Relaxed structures: MgCdZnS3

One point defect at a time was put into MgCdZnS3: Mg vacancy; S vacancy (next to 2 Cd, 1 Mg and 1 Zn); H interstitial. The perfect cell has 36 atoms. Its lattice was held, and the atoms relaxed.

A neutral Mg vacancy in MgCdZnS3 (Cm), 36-atom cell, spin-polarized, relaxed in r2SCAN:
35
Lattice="6.621 -5.9595 -0.0085 -6.621 -5.9595 0.0085 4.8285 0 -10.2324" pbc="T T T"
S 4.117 -9.943 -8.989
S 4.105 -5.96 -9.022
S 4.117 -1.976 -8.989
Zn 1.856 -9.949 -8.525
Zn 1.803 -5.96 -8.548
Zn 1.856 -1.97 -8.525
S 1.341 -7.946 -7.328
S 7.934 -5.96 -7.333
S 1.341 -3.973 -7.328
Cd -1.166 -7.921 -6.871
Cd 5.442 -5.96 -6.857
Cd -1.166 -3.998 -6.871
S 4.827 -7.953 -5.412
S -1.8 -5.96 -5.388
S 4.827 -3.966 -5.412
Mg 2.391 -7.945 -5.113
Mg 9.004 -5.96 -5.125
Mg 2.391 -3.974 -5.113
S 1.722 -9.926 -3.867
S 1.718 -5.96 -3.861
S 1.722 -1.993 -3.867
Zn -0.567 -9.923 -3.402
Zn -0.578 -5.96 -3.401
Zn -0.567 -1.996 -3.402
S 5.515 -5.96 -2.315
S -1.114 -7.944 -2.227
S -1.114 -3.976 -2.227
Cd -3.612 -7.907 -1.653
Cd 3.081 -5.96 -1.682
Cd -3.612 -4.012 -1.653
S 2.393 -7.941 -0.27
S 2.393 -3.978 -0.27
S -4.302 -5.96 -0.236
Mg -0.039 -7.983 -0.022
Mg -0.039 -3.936 -0.022

A neutral Mg vacancy in MgCdZnS3 (Cm), 36-atom cell, spin-polarized, relaxed in PBEsol:
35
Lattice="6.5819 -5.9266 -0.0082 -6.5819 -5.9266 0.0082 4.7994 0 -10.173" pbc="T T T"
S 4.103 -9.956 -8.956
S 4.085 -5.927 -8.959
S 4.103 -1.897 -8.956
Zn 1.861 -9.892 -8.477
Zn 1.79 -5.927 -8.521
Zn 1.861 -1.961 -8.477
S 1.324 -7.902 -7.302
S 7.879 -5.927 -7.3
S 1.324 -3.951 -7.302
Cd -1.168 -7.88 -6.85
Cd -1.168 -3.973 -6.85
Cd 5.408 -5.927 -6.815
S 4.812 -7.914 -5.392
S -1.769 -5.927 -5.367
S 4.812 -3.939 -5.392
Mg 2.375 -7.904 -5.085
Mg 8.954 -5.927 -5.093
Mg 2.375 -3.949 -5.085
S 1.705 -9.873 -3.822
S 1.707 -5.927 -3.82
S 1.705 -1.98 -3.822
Zn -0.579 -9.89 -3.373
Zn -0.577 -5.927 -3.374
Zn -0.579 -1.963 -3.373
S 5.495 -5.927 -2.255
S -1.119 -7.903 -2.221
S -1.119 -3.95 -2.221
Cd 3.08 -5.927 -1.676
Cd -3.589 -7.845 -1.63
Cd -3.589 -4.008 -1.63
S 2.392 -7.898 -0.274
S 2.392 -3.955 -0.274
S -4.314 -5.927 -0.229
Mg -0.045 -7.964 -0.009
Mg -0.045 -3.889 -0.009

A neutral S vacancy (next to 2 Cd, 1 Mg and 1 Zn) in MgCdZnS3 (Cm), 36-atom cell, relaxed in r2SCAN:
35
Lattice="6.621 -5.9595 -0.0085 -6.621 -5.9595 0.0085 4.8285 0 -10.2324" pbc="T T T"
Mg 4.788 -7.987 -10.173
Mg 11.366 -5.96 -10.236
Mg 4.788 -3.932 -10.173
S 4.09 -5.96 -9.002
S 4.087 -9.951 -8.937
S 4.087 -1.968 -8.937
Zn 1.785 -9.882 -8.523
Zn 1.793 -5.96 -8.489
Zn 1.785 -2.037 -8.523
S 7.901 -5.96 -7.391
S 1.192 -7.917 -7.322
S 1.192 -4.002 -7.322
Cd 5.419 -5.96 -6.812
Cd -1.333 -7.392 -6.588
Cd -1.333 -4.527 -6.588
S 4.849 -8.098 -5.49
S 4.849 -3.822 -5.49
Mg 9.087 -5.96 -5.279
Mg 2.416 -7.978 -5.212
Mg 2.416 -3.941 -5.212
S 1.782 -9.974 -3.949
S 1.791 -5.96 -3.932
S 1.782 -1.945 -3.949
Zn 6.079 -7.933 -3.524
Zn 6.079 -3.986 -3.524
Zn -0.305 -5.96 -3.054
S 5.576 -5.96 -2.294
S -1.061 -7.961 -2.233
S -1.061 -3.958 -2.233
Cd -3.588 -7.921 -1.718
Cd 3.109 -5.96 -1.71
Cd -3.588 -3.998 -1.718
S 2.385 -7.952 -0.323
S -4.252 -5.96 -0.279
S 2.385 -3.967 -0.323

A neutral S vacancy (next to 2 Cd, 1 Mg and 1 Zn) in MgCdZnS3 (Cm), 36-atom cell, relaxed in PBEsol:
35
Lattice="6.5819 -5.9266 -0.0082 -6.5819 -5.9266 0.0082 4.7994 0 -10.173" pbc="T T T"
Mg 11.294 -5.927 -10.172
Mg 4.758 -7.943 -10.114
Mg 4.758 -3.91 -10.114
S 4.058 -9.896 -8.857
S 4.063 -5.927 -8.928
S 4.058 -1.957 -8.857
Zn 1.764 -9.832 -8.469
Zn 1.764 -2.021 -8.469
Zn 1.779 -5.927 -8.441
S 1.166 -7.871 -7.287
S 7.847 -5.927 -7.346
S 1.166 -3.983 -7.287
Cd 5.39 -5.927 -6.762
Cd -1.319 -7.359 -6.551
Cd -1.319 -4.494 -6.551
S 4.833 -8.058 -5.465
S 4.833 -3.795 -5.465
Mg 2.402 -7.938 -5.182
Mg -4.061 -5.927 -5.245
Mg 2.402 -3.915 -5.182
S 1.772 -9.93 -3.919
S 1.777 -5.927 -3.901
S 1.772 -1.923 -3.919
Zn 6.045 -7.886 -3.502
Zn 6.045 -3.967 -3.502
Zn -0.325 -5.927 -3.06
S 5.53 -5.927 -2.286
S -1.064 -7.923 -2.229
S -1.064 -3.931 -2.229
Cd -3.567 -7.877 -1.713
Cd 3.082 -5.927 -1.705
Cd -3.567 -3.976 -1.713
S 2.382 -7.91 -0.328
S -4.217 -5.927 -0.285
S 2.382 -3.943 -0.328

A neutral H interstitial in MgCdZnS3 (Cm), 36-atom cell, spin-polarized, relaxed in r2SCAN:
37
Lattice="6.621 -5.9595 -0.0085 -6.621 -5.9595 0.0085 4.8285 0 -10.2324" pbc="T T T"
S 4.227 -9.815 -9.072
S 4.141 -5.897 -9.057
S 4.128 -1.922 -9.036
Zn 1.954 -9.598 -8.643
Zn 1.848 -5.887 -8.599
Zn 1.851 -2.099 -8.58
H 8.223 -5.003 -7.732
S 1.323 -7.778 -7.354
S 1.328 -4.01 -7.35
S 7.764 -6.466 -7.068
Cd 5.46 -9.884 -6.851
Cd -1.165 -7.9 -6.866
Cd 5.3 -5.984 -6.813
S 4.745 -7.973 -5.359
S -1.821 -5.925 -5.42
S 4.808 -3.929 -5.441
Mg 2.338 -7.924 -5.137
Mg 2.381 -3.951 -5.145
Mg 2.397 -0.055 -5.041
S 1.69 -9.93 -3.933
S 1.714 -5.93 -3.892
S 1.707 -2.025 -3.826
Zn -0.588 -9.904 -3.445
Zn 6.034 -7.93 -3.418
Zn -0.575 -5.915 -3.445
S -1.063 -7.907 -2.266
S 5.547 -5.92 -2.265
S -1.087 -3.955 -2.231
Cd 3.042 -9.889 -1.783
Cd -3.534 -7.898 -1.715
Cd 3.074 -5.884 -1.745
S 2.459 -7.896 -0.343
S -4.221 -5.904 -0.329
S 2.424 -3.908 -0.31
Mg 0.047 -7.85 -0.086
Mg -0.025 -11.85 -0.048
Mg 0.002 -3.9 -0.039

A neutral H interstitial in MgCdZnS3 (Cm), 36-atom cell, spin-polarized, relaxed in PBEsol:
37
Lattice="6.5819 -5.9266 -0.0082 -6.5819 -5.9266 0.0082 4.7994 0 -10.173" pbc="T T T"
S 4.201 -9.764 -9.003
S 4.115 -5.865 -8.986
S 4.101 -1.909 -8.971
Zn 1.942 -9.539 -8.602
Zn 1.835 -5.857 -8.545
Zn 1.839 -2.091 -8.533
H 8.144 -5.029 -7.717
S 1.303 -7.741 -7.315
S 1.312 -3.983 -7.314
S 7.719 -6.417 -7.032
Cd 5.432 -9.828 -6.81
Cd -1.16 -7.857 -6.826
Cd 5.263 -5.954 -6.765
S -1.789 -5.89 -5.396
S 4.795 -3.906 -5.416
S 4.727 -7.931 -5.334
Mg 2.322 -7.876 -5.104
Mg 2.372 -3.925 -5.117
Mg 2.399 -0.042 -5
S 1.679 -9.868 -3.886
S 1.704 -5.892 -3.854
S 1.689 -2.007 -3.802
Zn -0.588 -9.846 -3.422
Zn 5.993 -7.885 -3.397
Zn -0.572 -5.882 -3.422
S -1.07 -7.862 -2.261
S 5.508 -5.887 -2.261
S -1.09 -3.932 -2.226
Cd 3.027 -9.834 -1.761
Cd -3.52 -7.855 -1.71
Cd 3.06 -5.853 -1.735
S 2.455 -7.849 -0.345
S -4.183 -5.875 -0.331
S 2.419 -3.889 -0.319
Mg -0.022 -11.784 -0.051
Mg 0.045 -7.806 -0.088
Mg 0.001 -3.878 -0.04
